Triclinic Ag2Ga2SSe3 from first principles

This crystal was derived from Ag2Ga2SSe3 (C2) by rearranging the Ga and Ag atoms into a pattern of space group P1.

Method
The geometry is from r2SCAN (VASP, 450 eV cutoff). Single-point runs followed with the hybrid HSE06 (VASP). Values from PBEsol (VASP) follow a separate relaxation.

Computing times, on virtual CPUs of a shared Intel Xeon server
Method | k-points | One run
r2SCAN (VASP) | 5×5×4 | not given
r2SCAN (GPAW) | 5×5×4 | 11 min on 8 CPUs
PBEsol (VASP) | 5×5×4 | not given
TASK (VASP) | 5×5×4 | not given
HSE06 (VASP) | 3×3×2 | not given
One run is the wall time to compute the 16-atom cell from scratch, at fixed geometry with those k-points, plus any analysis of its bands, orbitals and charges, which differs between methods.

The formation energy's elemental references include the S8 molecule.

Structure
The crystal is triclinic (P1). Its primitive cell in extended XYZ format, in Å:
16
Lattice="-6.5298 -2.8912 -0.2127 -3.7659 2.854 -5.242 2.7337 -5.7574 -5.059" pbc="T T T"
S -5.051 -1.208 -2.626
S -2.694 -1.411 -7.967
Ga -3.198 -0.038 -3.222
Ga -4.126 -5.638 -7.177
Ga -0.856 -3.076 -2.039
Ga -3.095 -2.933 -9.647
Ag -6.974 -3.233 -8.509
Ag -1.851 -2.826 -6.039
Ag -4.591 -3.073 -1.087
Ag -5.625 -2.925 -4.347
Se -3.867 1.326 -5.217
Se -3.731 -4.449 -5.241
Se -4.838 -4.524 -9.194
Se -1.317 -1.445 -3.802
Se 0.362 -4.331 -6.458
Se -6.282 -1.657 -6.569

Properties
Band gap (eV): r2SCAN gives 0.06, HSE06 gives 0.46, PBEsol gives 0.00
Formation energy (eV/atom): r2SCAN gives −0.488, PBEsol gives −0.375
Volume per atom (Å³): r2SCAN gives 24.06, PBEsol gives 23.48

The r2SCAN gap is so narrow that the bands may be crossed or inverted.

Stability
At 0 K, the machine-learned potential PET-OMat-S finds no imaginary vibration at the zone centre. In r2SCAN another ordering, of space group P1, lies 75 meV/atom lower.